MgCd3V2O8 (R-3m)

MgCd3V2O8 was built from Mg2VO4 (I41/amd) by replacing 75% of the Mg by Cd in an ordered pattern.

How was it computed?
We optimised the atoms and lattice with plane-wave r2SCAN in our DFT code, keeping the symmetry. For comparison we relaxed it with PBEsol (our DFT code), the machine-learned potential PET-OMat-S and the hybrid HSE06 (our DFT code).

Computing times, on virtual CPUs of a shared AMD EPYC server
Method | k-points | One run
r2SCAN (our DFT code) | 8×8×8 | 93 s on 1 CPU
PBEsol (our DFT code) | 8×8×8 | 66 s on 1 CPU
HSE06 (our DFT code) | 8×8×8 | 69 s on 16 CPUs
HSE06 (VASP) | 4×4×4 | not given
PET-OMat-S | n/a | under 1 s on 1 CPU
PBEsol+DMFT (w2dynamics) | 8×8×8 | not given
One run is the wall time to compute the 14-atom cell from scratch, at fixed geometry with those k-points, plus any analysis of its bands, orbitals and charges, which differs between methods. DMFT's k-points and times are for primitive cells, which can have fewer atoms, and one run covers its bands and all the iterations of its loop.

HSE06 tends to make a metal's bands too wide and its moments too large, so a GGA is often nearer to measurement. The density of states is a broadened average over interpolated bands, and can be 20% or more from the value at the Fermi level itself. A review of the runs doubts the density of states, as the average over energy may be far from the value at the Fermi level itself, and can even change the other way.

Where are the atoms?
Trigonal, R-3m (No. 166, hexagonal axes), with a = 6.049 Å, c = 16.785 Å
O 18h (0.1600, 0.3200, 0.0943), 6c (0, 0, 0.2279)
Mg 3b (0, 0, 1/2)
Cd 9e (0, 1/2, 0)
V 6c (0, 0, 0.1275)

What does the calculation predict?
Property | Method and value
Formation energy (eV/atom) | r2SCAN gives −2.008, PBEsol gives −1.849, HSE06 gives −1.827
Volume per atom (Å³) | r2SCAN gives 12.67, PBEsol gives 12.59, PET-OMat-S gives 12.79, HSE06 gives 12.83
Bulk modulus (GPa) | PBEsol gives 110, PET-OMat-S gives 135
Density of states within 0.4 eV of E_F (states/eV per atom) | r2SCAN gives 0.18, PBEsol gives 0.18
Shear modulus (GPa) | PBEsol gives 35, PET-OMat-S gives 36
Debye temperature from elasticity (K) | PBEsol gives 362, PET-OMat-S gives 366

It has no band gap in r2SCAN, and the states at the Fermi level are mainly Cd s and V d. Dynamical mean-field theory (PBEsol+DMFT in w2dynamics; U = 5.8 eV and J = 0.64 eV on V d; a static U of 8 eV on O p) describes the paramagnet at 600 K. Such results depend on U and J, and some true Mott insulators stay metals. The paramagnet is a Fermi liquid. It has a mass enhancement of 1.6 and no large unscreened d moment.

What is known of its stability?
At 0 K, r2SCAN finds no imaginary vibration at the zone centre. Its r2SCAN energy of mixing from Mg2VO4 and Cd2VO4 in the Fd-3m structure is +45 meV/atom.